Relaxed structures: TaNb2HfC3

Films of TaNb2HfC3 with (11-20) faces were cut to different thicknesses. Each has the bulk's composition, and bare surfaces. Indices refer to the conventional cell of the ordered crystal (R3m). The in-plane lattice was held at the bulk's, and all atoms relaxed.

The (11-20) surface of TaNb2HfC3 (R3m), 4.8 Å film, relaxed in PBE:
21
Lattice="10.5163 0.0003 0 -0.956 5.4075 0 0 0 16.1706" pbc="T T F"
Hf 3.201 3.131 6.402
C 2.434 1.175 6.491
C -0.468 2.696 6.488
C 7.092 4.184 6.562
Nb 9.088 0.779 6.664
Nb 6.223 2.378 6.72
Ta 0.509 4.609 6.686
Hf 3.863 0.6 8.085
C 7.686 1.43 8.085
Ta 0.971 1.929 8.085
Nb 8.643 3.432 8.085
C 1.96 3.934 8.085
Nb 5.794 4.858 8.085
C -0.944 5.4 8.085
Nb 9.088 0.779 9.507
Nb 6.223 2.378 9.451
Ta 0.509 4.609 9.484
C 7.092 4.184 9.609
C 2.434 1.175 9.68
C -0.468 2.696 9.683
Hf 3.201 3.131 9.769

The (11-20) surface of TaNb2HfC3 (R3m), 6.3 Å film, relaxed in PBE:
28
Lattice="10.5163 0.0003 0 -0.956 5.4075 0 0 0 17.7559" pbc="T T F"
Hf 3.214 3.142 6.339
C 2.447 1.166 6.479
C -0.475 2.7 6.521
C 7.101 4.179 6.559
Nb 9.085 0.746 6.716
Ta 0.529 4.615 6.702
Nb 6.074 2.407 6.774
C 7.622 1.441 8.006
Ta 0.986 1.944 8.047
Nb 8.61 3.423 8.017
C 1.961 3.95 8.044
C -0.918 5.388 8.045
Hf 3.852 0.582 8.103
Nb 5.839 4.876 8.107
Nb 6.317 2.172 9.649
Nb 9.088 0.72 9.739
C 2.439 1.246 9.712
C -0.44 2.684 9.711
Hf 3.374 3.285 9.653
C 7.144 4.145 9.75
Ta 0.508 4.648 9.709
Nb 8.607 3.45 11.04
Nb 5.596 5.111 10.982
Ta 1.007 1.911 11.054
C 7.579 1.475 11.197
C -0.953 5.403 11.235
C 1.969 3.869 11.277
Hf 3.692 0.438 11.417

The (11-20) surface of TaNb2HfC3 (R3m), 7.9 Å film, relaxed in PBE:
35
Lattice="10.5163 0.0003 0 -0.956 5.4075 0 0 0 19.3412" pbc="T T F"
Hf 3.199 3.157 6.326
C 2.407 1.198 6.49
C 10.034 2.694 6.512
C 7.094 4.162 6.567
Nb 9.078 0.753 6.709
Ta 0.51 4.617 6.715
Nb 6.085 2.382 6.786
Hf 3.865 0.621 8.041
C 7.642 1.403 8.037
Ta 0.991 1.96 8.04
Nb 8.608 3.411 8.032
C 1.957 3.978 8.052
Nb 5.8 4.824 8.076
C -0.938 5.395 8.057
Nb 9.069 0.715 9.671
C 2.43 1.289 9.671
Nb 6.358 2.15 9.671
C -0.445 2.684 9.671
Hf 3.381 3.284 9.671
C 7.118 4.112 9.671
Ta 0.52 4.698 9.671
Hf 3.865 0.621 11.301
C 7.642 1.403 11.305
Ta 0.991 1.96 11.301
Nb 8.608 3.411 11.309
C 1.957 3.978 11.289
Nb 5.8 4.824 11.265
C -0.938 5.395 11.284
Nb 9.078 0.753 12.632
Nb 6.085 2.382 12.555
Ta 0.51 4.617 12.626
C 10.034 2.694 12.829
C 7.094 4.162 12.774
C 2.407 1.198 12.851
Hf 3.199 3.157 13.016
